Relaxed structures: Ti6IrPd

In Ti6IrPd, one Ir atom in 4 was replaced by Co, Cu or Ag. All runs used one cell of 32 atoms, in which the atoms and the lattice relaxed.

Ti6IrPd (Pm-3), relaxed in SG4 (VASP):
{"group": "Pm-3", "cell": {"a": 4.979}, "sites": [["Ir", "1a", 0, 0, 0], ["Pd", "1b", 0.5, 0.5, 0.5], ["Ti", "6f", 0, 0.5, 0.2481]]}

Ti6IrPd (Pm-3), relaxed in r2SCAN+rVV10 (our DFT code):
{"group": "Pm-3", "cell": {"a": 5.003}, "sites": [["Ir", "1a", 0, 0, 0], ["Pd", "1b", 0.5, 0.5, 0.5], ["Ti", "6f", 0, 0.5, 0.2478]]}

Ti6IrPd (Pm-3), relaxed in HSE06 (our DFT code):
{"group": "Pm-3", "cell": {"a": 5.007}, "sites": [["Ir", "1a", 0, 0, 0], ["Pd", "1b", 0.5, 0.5, 0.5], ["Ti", "6f", 0, 0.5, 0.2464]]}

Ti6IrPd (Pm-3), relaxed in HISS (our DFT code):
{"group": "Pm-3", "cell": {"a": 4.996}, "sites": [["Ir", "1a", 0, 0, 0], ["Pd", "1b", 0.5, 0.5, 0.5], ["Ti", "6f", 0, 0.5, 0.2446]]}

Co substituting for Ir in Ti6IrPd (Pm-3), 1 in 4, relaxed in r2SCAN (our DFT code):
{"group": "Im-3", "cell": {"a": 10.014}, "sites": [["Co", "2a", 0, 0, 0], ["Ir", "6b", 0, 0, 0.5], ["Pd", "8c", 0.25, 0.25, 0.25], ["Ti", "24g", 0, 0.2483, 0.1218], ["Ti", "24g", 0, 0.2507, 0.3757]]}

Co substituting for Ir in Ti6IrPd (Pm-3), 1 in 4, relaxed in PBEsol (our DFT code):
{"group": "Im-3", "cell": {"a": 9.926}, "sites": [["Co", "2a", 0, 0, 0], ["Ir", "6b", 0, 0, 0.5], ["Pd", "8c", 0.25, 0.25, 0.25], ["Ti", "24g", 0, 0.2483, 0.1222], ["Ti", "24g", 0, 0.2506, 0.3754]]}

Co substituting for Ir in Ti6IrPd (Pm-3), 1 in 4, relaxed in SG4 (VASP):
{"group": "Im-3", "cell": {"a": 9.936}, "sites": [["Co", "2a", 0, 0, 0], ["Ir", "6b", 0, 0, 0.5], ["Pd", "8c", 0.25, 0.25, 0.25], ["Ti", "24g", 0, 0.2485, 0.1224], ["Ti", "24g", 0, 0.2506, 0.3753]]}

Co substituting for Ir in Ti6IrPd (Pm-3), 1 in 4, relaxed in r2SCAN+rVV10 (our DFT code):
{"group": "Im-3", "cell": {"a": 9.984}, "sites": [["Co", "2a", 0, 0, 0], ["Ir", "6b", 0, 0, 0.5], ["Pd", "8c", 0.25, 0.25, 0.25], ["Ti", "24g", 0, 0.2483, 0.1219], ["Ti", "24g", 0, 0.2507, 0.3756]]}

Co substituting for Ir in Ti6IrPd (Pm-3), 1 in 4, relaxed in HSE06 (our DFT code):
{"group": "Im-3", "cell": {"a": 9.99}, "sites": [["Co", "2a", 0, 0, 0], ["Ir", "6b", 0, 0, 0.5], ["Pd", "8c", 0.25, 0.25, 0.25], ["Ti", "24g", 0, 0.2486, 0.1204], ["Ti", "24g", 0, 0.2516, 0.3757]]}

Co substituting for Ir in Ti6IrPd (Pm-3), 1 in 4, relaxed in HISS (our DFT code):
{"group": "Im-3", "cell": {"a": 9.977}, "sites": [["Co", "2a", 0, 0, 0], ["Ir", "6b", 0, 0, 0.5], ["Pd", "8c", 0.25, 0.25, 0.25], ["Ti", "24g", 0, 0.2484, 0.1165], ["Ti", "24g", 0, 0.2572, 0.3729]]}

Cu substituting for Ir in Ti6IrPd (Pm-3), 1 in 4, relaxed in r2SCAN (our DFT code):
{"group": "Im-3", "cell": {"a": 10.035}, "sites": [["Cu", "2a", 0, 0, 0], ["Ir", "6b", 0, 0, 0.5], ["Pd", "8c", 0.25, 0.25, 0.25], ["Ti", "24g", 0, 0.2517, 0.3748], ["Ti", "24g", 0, 0.253, 0.1217]]}

Cu substituting for Ir in Ti6IrPd (Pm-3), 1 in 4, relaxed in PBEsol (our DFT code):
{"group": "Im-3", "cell": {"a": 9.947}, "sites": [["Cu", "2a", 0, 0, 0], ["Ir", "6b", 0, 0, 0.5], ["Pd", "8c", 0.25, 0.25, 0.25], ["Ti", "24g", 0, 0.2513, 0.3746], ["Ti", "24g", 0, 0.2528, 0.122]]}

Cu substituting for Ir in Ti6IrPd (Pm-3), 1 in 4, relaxed in SG4 (VASP):
{"group": "Im-3", "cell": {"a": 9.958}, "sites": [["Cu", "2a", 0, 0, 0], ["Ir", "6b", 0, 0, 0.5], ["Pd", "8c", 0.25, 0.25, 0.25], ["Ti", "24g", 0, 0.2512, 0.3747], ["Ti", "24g", 0, 0.253, 0.1223]]}

Cu substituting for Ir in Ti6IrPd (Pm-3), 1 in 4, relaxed in r2SCAN+rVV10 (our DFT code):
{"group": "Im-3", "cell": {"a": 10.005}, "sites": [["Cu", "2a", 0, 0, 0], ["Ir", "6b", 0, 0, 0.5], ["Pd", "8c", 0.25, 0.25, 0.25], ["Ti", "24g", 0, 0.2517, 0.3747], ["Ti", "24g", 0, 0.2528, 0.1217]]}

Cu substituting for Ir in Ti6IrPd (Pm-3), 1 in 4, relaxed in HSE06 (our DFT code):
{"group": "Im-3", "cell": {"a": 10.02}, "sites": [["Cu", "2a", 0, 0, 0], ["Ir", "6b", 0, 0, 0.5], ["Pd", "8c", 0.25, 0.25, 0.25], ["Ti", "24g", 0, 0.2528, 0.3743], ["Ti", "24g", 0, 0.2545, 0.1211]]}

Cu substituting for Ir in Ti6IrPd (Pm-3), 1 in 4, relaxed in HISS (our DFT code):
{"group": "Im-3", "cell": {"a": 10.01}, "sites": [["Cu", "2a", 0, 0, 0], ["Ir", "6b", 0, 0, 0.5], ["Pd", "8c", 0.25, 0.25, 0.25], ["Ti", "24g", 0, 0.2544, 0.1182], ["Ti", "24g", 0, 0.2594, 0.3705]]}

Ag substituting for Ir in Ti6IrPd (Pm-3), 1 in 4, relaxed in r2SCAN (our DFT code):
{"group": "Im-3", "cell": {"a": 10.07}, "sites": [["Ag", "2a", 0, 0, 0], ["Ir", "6b", 0, 0, 0.5], ["Pd", "8c", 0.25, 0.25, 0.25], ["Ti", "24g", 0, 0.2515, 0.3748], ["Ti", "24g", 0, 0.2572, 0.1235]]}

Ag substituting for Ir in Ti6IrPd (Pm-3), 1 in 4, relaxed in PBEsol (our DFT code):
{"group": "Im-3", "cell": {"a": 9.981}, "sites": [["Ag", "2a", 0, 0, 0], ["Ir", "6b", 0, 0, 0.5], ["Pd", "8c", 0.25, 0.25, 0.25], ["Ti", "24g", 0, 0.251, 0.3748], ["Ti", "24g", 0, 0.2567, 0.1237]]}

Ag substituting for Ir in Ti6IrPd (Pm-3), 1 in 4, relaxed in SG4 (VASP):
{"group": "Im-3", "cell": {"a": 9.991}, "sites": [["Ag", "2a", 0, 0, 0], ["Ir", "6b", 0, 0, 0.5], ["Pd", "8c", 0.25, 0.25, 0.25], ["Ti", "24g", 0, 0.251, 0.3748], ["Ti", "24g", 0, 0.2568, 0.1238]]}

Ag substituting for Ir in Ti6IrPd (Pm-3), 1 in 4, relaxed in r2SCAN+rVV10 (our DFT code):
{"group": "Im-3", "cell": {"a": 10.039}, "sites": [["Ag", "2a", 0, 0, 0], ["Ir", "6b", 0, 0, 0.5], ["Pd", "8c", 0.25, 0.25, 0.25], ["Ti", "24g", 0, 0.2514, 0.3747], ["Ti", "24g", 0, 0.257, 0.1236]]}

Ag substituting for Ir in Ti6IrPd (Pm-3), 1 in 4, relaxed in HSE06 (our DFT code):
{"group": "Im-3", "cell": {"a": 10.053}, "sites": [["Ag", "2a", 0, 0, 0], ["Ir", "6b", 0, 0, 0.5], ["Pd", "8c", 0.25, 0.25, 0.25], ["Ti", "24g", 0, 0.2527, 0.3741], ["Ti", "24g", 0, 0.2588, 0.1232]]}

Ag substituting for Ir in Ti6IrPd (Pm-3), 1 in 4, relaxed in HISS (our DFT code):
{"group": "Im-3", "cell": {"a": 10.042}, "sites": [["Ag", "2a", 0, 0, 0], ["Ir", "6b", 0, 0, 0.5], ["Pd", "8c", 0.25, 0.25, 0.25], ["Ti", "24g", 0, 0.2596, 0.3696], ["Ti", "24g", 0, 0.2605, 0.1223]]}
